Relaxed structures: Pt3S4Te2

One point defect at a time was put into Pt3S4Te2: S vacancy; Te vacancy. The perfect cell has 27 atoms. Its lattice was held, and the atoms relaxed.

Pt3S4Te2 (C2/m), relaxed in rVV10 (our DFT code):
{"group": "C2/m", "cell": {"a": 6.547, "b": 11.335, "c": 5.396, "beta": 93.5}, "sites": [["Pt", "2a", 0, 0, 0], ["Pt", "4g", 0, 0.3265, 0], ["S", "8j", 0.182, 0.1621, 0.2212], ["Te", "4i", 0.173, 0.5, 0.2825]]}

Pt3S4Te2 (C2/m), relaxed in optB88-vdW (CP2K):
{"group": "C2/m", "cell": {"a": 6.446, "b": 11.196, "c": 5.727, "beta": 94.64}, "sites": [["Pt", "2a", 0, 0, 0], ["Pt", "4g", 0, 0.3255, 0], ["S", "8j", 0.1855, 0.1628, 0.2097], ["Te", "4i", 0.1787, 0.5, 0.2741]]}

A neutral S vacancy in Pt3S4Te2 (C2/m), 27-atom cell, relaxed in r2SCAN+D3(BJ) (our DFT code):
26
Lattice="2.9945 5.539 -5.4713 2.9945 -5.539 -5.4713 -6.5587 0 -5.8284" pbc="T T T"
Te -2.45 -0.063 -12.727
Te 3.83 -0.006 -12.568
S -2.443 3.71 -12.364
S -2.346 -3.816 -12.35
S 0.655 -1.896 -12.179
Pt -3.562 1.875 -11.274
Pt -0.358 -3.701 -11.062
Pt -0.468 -0.166 -11.096
Pt -0.412 3.628 -11.095
S -1.477 1.691 -10.07
Te 1.695 0.111 -9.747
S -2.01 -2.99 -7.258
Te -2.259 -0.176 -7.174
S 0.96 -1.663 -6.77
S 0.924 1.807 -6.691
Pt -0.196 -3.491 -5.751
Pt 2.963 -2.021 -5.603
Pt -0.197 0.019 -5.554
Pt -0.214 3.619 -5.567
Pt 2.967 5.498 -5.456
S 1.801 -3.76 -4.414
S -1.301 -1.803 -4.415
S -1.324 1.806 -4.377
S 1.836 3.719 -4.312
Te -4.519 -0.028 -4.119
Te 1.995 -0.108 -4.042

A neutral S vacancy in Pt3S4Te2 (C2/m), 27-atom cell, relaxed in rVV10 (our DFT code):
26
Lattice="3.1054 5.6676 -5.2949 3.1054 -5.6676 -5.2949 -6.7107 0 -5.5906" pbc="T T T"
Te -2.462 -0.09 -12.318
Te 3.986 0.003 -12.189
S -2.366 -3.889 -11.951
S -2.466 3.798 -11.975
S 0.73 -1.911 -11.801
Pt -3.596 1.915 -10.856
Pt -0.3 -3.785 -10.7
Pt -0.411 -0.156 -10.693
Pt -0.358 3.717 -10.723
S -1.448 1.735 -9.661
Te 1.797 0.106 -9.319
S -2.058 -3.151 -7.034
Te -2.293 -0.157 -7.011
S 0.965 -1.715 -6.606
S 0.977 1.852 -6.507
Pt -0.183 -3.584 -5.526
Pt 3.067 -2.081 -5.422
Pt -0.176 0.025 -5.358
Pt -0.191 3.711 -5.358
Pt 3.083 5.63 -5.274
S 1.902 -3.842 -4.206
S -1.314 -1.828 -4.205
S -1.328 1.848 -4.169
S 1.93 3.813 -4.11
Te -4.582 -0.014 -3.901
Te 2.084 -0.111 -3.841

A neutral S vacancy in Pt3S4Te2 (C2/m), 27-atom cell, relaxed in optB88-vdW (CP2K):
26
Lattice="3.0009 5.5981 -5.5856 3.0009 -5.5981 -5.5856 -6.6599 0 -5.9977" pbc="T T T"
Te -2.528 -0.049 -13.091
Te 3.848 -0.005 -12.854
S -2.434 -3.841 -12.665
S -2.515 3.751 -12.67
S 0.626 -1.893 -12.483
Pt -3.657 1.911 -11.566
Pt -0.424 -3.704 -11.353
Pt -0.523 -0.146 -11.387
Pt -0.463 3.659 -11.369
S -1.556 1.726 -10.328
Te 1.642 0.088 -9.907
Te -2.311 -0.14 -7.387
S -2.089 -3.178 -7.337
S 0.927 -1.713 -6.912
S 0.911 1.83 -6.842
Pt -0.224 -3.547 -5.838
Pt 2.976 -2.035 -5.719
Pt -0.231 0.017 -5.692
Pt -0.24 3.649 -5.701
Pt 2.982 5.563 -5.569
S 1.819 -3.785 -4.498
S -1.354 -1.821 -4.533
S -1.378 1.831 -4.515
S 1.832 3.756 -4.415
Te -4.598 -0.01 -4.234
Te 1.971 -0.098 -4.1

A neutral Te vacancy in Pt3S4Te2 (C2/m), 27-atom cell, relaxed in r2SCAN+D3(BJ) (our DFT code):
26
Lattice="2.9945 5.539 -5.4713 2.9945 -5.539 -5.4713 -6.5587 0 -5.8284" pbc="T T T"
Te -2.511 0 -12.788
S -2.526 -3.765 -12.466
S -2.526 3.765 -12.466
S 0.874 -1.749 -12.281
S 0.874 1.749 -12.281
Pt -0.393 -3.618 -11.293
Pt -0.393 3.618 -11.293
Pt -0.343 0 -11.193
Pt 2.847 -1.911 -10.892
Pt 5.943 0 -10.902
Pt 2.847 1.911 -10.892
S -1.487 -1.816 -10.101
S -1.487 1.816 -10.101
Te 1.745 0 -9.508
Te -2.304 0 -7.294
S 0.913 -1.873 -6.661
S 0.913 1.873 -6.661
Pt -0.227 0 -5.617
Pt 2.989 -1.929 -5.47
Pt 2.989 1.929 -5.47
S -1.433 -1.713 -4.488
S -1.433 1.713 -4.488
S 1.902 -3.755 -4.275
Te -4.305 0 -4.303
S 1.902 3.755 -4.275
Te 1.909 0 -4.015

A neutral Te vacancy in Pt3S4Te2 (C2/m), 27-atom cell, relaxed in rVV10 (our DFT code):
26
Lattice="3.1054 5.6676 -5.2949 3.1054 -5.6676 -5.2949 -6.7107 0 -5.5906" pbc="T T T"
Te -2.532 0 -12.394
S -2.535 -3.855 -12.064
S -2.535 3.855 -12.064
S 0.941 -1.795 -11.922
S 0.941 1.795 -11.922
Pt -0.354 -3.703 -10.89
Pt -0.354 3.703 -10.89
Pt -0.293 0 -10.813
Pt 6.183 0 -10.551
S -1.465 -1.846 -9.693
S -1.465 1.846 -9.693
Te 1.893 0 -9.157
Te -2.36 0 -7.08
S 0.954 -1.901 -6.486
S 0.954 1.901 -6.486
Pt -0.218 0 -5.407
Pt -0.115 -3.713 -5.258
Pt 3.095 -1.971 -5.297
Pt 3.095 1.971 -5.297
Pt -0.115 3.713 -5.258
S -1.455 -1.738 -4.247
S -1.455 1.738 -4.247
S 1.979 -3.855 -4.11
S 1.979 3.855 -4.11
Te -4.346 0 -4.004
Te 1.986 0 -3.819

A neutral Te vacancy in Pt3S4Te2 (C2/m), 27-atom cell, relaxed in optB88-vdW (CP2K):
26
Lattice="3.0009 5.5981 -5.5856 3.0009 -5.5981 -5.5856 -6.6599 0 -5.9977" pbc="T T T"
Te -2.576 0 -13.122
S -2.595 -3.803 -12.757
S -2.595 3.803 -12.757
S 0.825 -1.773 -12.569
S 0.825 1.773 -12.569
Pt -0.45 -3.65 -11.551
Pt -0.45 3.65 -11.551
Pt -0.405 0 -11.461
Pt 2.82 -1.935 -11.154
Pt 2.82 1.935 -11.154
Pt 5.945 0 -11.142
S -1.566 -1.837 -10.351
S -1.566 1.837 -10.351
Te 1.679 0 -9.705
Te -2.342 0 -7.494
S 0.908 -1.894 -6.814
S 0.908 1.894 -6.814
Pt -0.253 0 -5.75
Pt 2.998 -1.956 -5.582
Pt 2.998 1.956 -5.582
S -1.467 -1.75 -4.613
S -1.467 1.75 -4.613
S 1.886 -3.793 -4.382
Te -4.373 0 -4.365
S 1.886 3.793 -4.382
Te 1.888 0 -4.07
